PtNiGa (P63/mmc)

The starting structure is a calculated one from the Alexandria database (agm005620565).

Method
Our DFT code relaxed the cell in r2SCAN, with our DFT code's soft PAW datasets, plane waves to 500 eV, Gaussian smearing of 0.1 eV. That geometry also served for the hybrid HSE06 (our DFT code). A copy was also relaxed with PBEsol (our DFT code) and the machine-learned potential MACE-MPA-0.

Computing times, on virtual CPUs of a shared Intel Xeon server
Method | k-points | One run
r2SCAN (our DFT code) | 10×10×6 | 54 s on 1 CPU
r2SCAN (GPAW) | 10×10×6 | not given
PBEsol (our DFT code) | 10×10×6 | 37 s on 1 CPU
r2SCAN (our DFT code, second run) | 10×10×6 | 26 s on 1 CPU
TASK (VASP) | 10×10×6 | not given
HSE06 (our DFT code) | 8×8×5 | 50 s on 4 CPUs
MACE-MPA-0 | n/a | under 1 s on 1 CPU
PBEsol+DMFT (w2dynamics) | 16×16×10 | not given
One run is the wall time to compute the 6-atom cell from scratch, at fixed geometry with those k-points, plus any analysis of its bands, orbitals and charges, which differs between methods. DMFT's k-points and times are for primitive cells, which can have fewer atoms, and one run covers its bands and all the iterations of its loop.

The properties listed below are for a state with no moment on Ni. HSE06 tends to make a metal's bands too wide and its moments too large, so a GGA is often nearer to measurement. The density of states is a broadened average over interpolated bands, and can be 20% or more from the value at the Fermi level itself. A review of the runs doubts the density of states from r2SCAN (our DFT code), PBEsol (our DFT code), r2SCAN (our DFT code, second run) and TASK (VASP), as the average over energy may be far from the value at the Fermi level itself, and can even change the other way.

Structure
data_PtNiGa
_symmetry_space_group_name_H-M 'P63/mmc'
_symmetry_Int_Tables_number 194
_cell_length_a 4.1
_cell_length_b 4.1
_cell_length_c 5.416
_cell_angle_alpha 90
_cell_angle_beta 90
_cell_angle_gamma 120
loop_
_atom_site_label
_atom_site_fract_x
_atom_site_fract_y
_atom_site_fract_z
Ni1 0.3333 0.6667 0.25
Ga1 0.6667 0.3333 0.25
Pt1 0 0 0

Properties
Property | r2SCAN | HSE06 | PBEsol | MACE-MPA-0
Formation energy (eV/atom) | −0.469 | n/a | −0.494 | −0.457
Volume per atom (Å³) | 13.14 | n/a | 13.01 | 13.59
Bulk modulus (GPa) | n/a | n/a | 216 | 187
Density of states at E_F (states/eV per atom) | 0.38 | 0.23 | 0.41 | n/a
Shear modulus (GPa) | n/a | n/a | 75 | 53
Debye temperature from elasticity (K) | n/a | n/a | 332 | 282
Highest phonon at Γ (cm⁻¹) | n/a | n/a | 266 | 226

It has no band gap in r2SCAN, and the states at the Fermi level are mainly Ni d and Pt d. It has none in HSE06 either. Dynamical mean-field theory (PBEsol+DMFT in w2dynamics; U = 8.5 eV and J = 0.93 eV on Ni d) describes the paramagnet at 600 K. Such results depend on U and J. The paramagnet is a Fermi liquid. It has a mass enhancement of 1.3 and no large unscreened d moment.

Stability
At 0 K, PBEsol finds no imaginary vibration at the zone centre, though MACE-MPA-0 finds it unstable, with imaginary vibration in a supercell of 48 atoms (down to 41i cm⁻¹).